Tetragonal Y4Au3Sb from first principles

This crystal was modelled from Ca4Au3Sb (I4/mmm) by replacing Ca by Y.

Method
PBEsol: plane-wave DFT, gave the structure
HSE06: hybrid DFT, relaxed for itself
PET-MAD-S 1.6: machine-learned potential, relaxed for itself
r2SCAN: meta-GGA DFT, relaxed for itself

Computing times, on virtual CPUs of a shared AMD EPYC server
Method | k-points | One run
PBEsol | 8×8×8 | 53 s on 1 CPU
r2SCAN | 8×8×8 | 57 s on 1 CPU
HSE06 | 7×7×7 | 98 s on 12 CPUs
HSE12s | 7×7×7 | 1.9 min on 12 CPUs
PET-MAD-S 1.6 | n/a | under 1 s on 1 CPU
One run is the wall time to compute the 8-atom cell from scratch, at fixed geometry with those k-points, plus any analysis of its bands, orbitals and charges, which differs between methods.

HSE06 tends to make a metal's bands too wide and its moments too large, so a GGA is often nearer to measurement. The density of states is a broadened average over interpolated bands, and can be 20% or more from the value at the Fermi level itself.

Structure
The crystal is tetragonal (I4/mmm). Its primitive cell in extended XYZ format, in Å:
8
Lattice="0 -5.0571 0 -5.0571 0 0 2.5286 -2.5286 -7.2734" pbc="T T T"
Y -2.529 -5.057 -5.397
Y 0 -2.529 -1.876
Y 0 -2.529 -5.397
Y -2.529 -5.057 -1.876
Sb -2.529 -2.529 0
Au 0 0 0
Au -2.529 -2.529 -3.764
Au 0 -5.057 -3.509

Properties
Property | Method and value
Formation energy (eV/atom) | PBEsol gives −0.874, HSE06 gives −0.927, PET-MAD-S 1.6 gives −0.936, r2SCAN gives −0.945
Volume per atom (Å³) | PBEsol gives 23.25, HSE06 gives 24.19, PET-MAD-S 1.6 gives 24.07, r2SCAN gives 24.10
Bulk modulus (GPa) | PBEsol gives 86, PET-MAD-S 1.6 gives 76
Density of states at E_F (states/eV per atom) | PBEsol gives 0.85, HSE06 gives 0.52, r2SCAN gives 0.67
Shear modulus (GPa) | PBEsol gives 16, PET-MAD-S 1.6 gives 23
Debye temperature from elasticity (K) | PBEsol gives 155, PET-MAD-S 1.6 gives 184

It has no band gap in PBEsol, and the states at the Fermi level are mainly Y d. It has none in HSE06 or HSE12s either.

Stability
At 0 K, PBEsol finds no imaginary vibration at the zone centre, though r2SCAN finds it unstable against strain.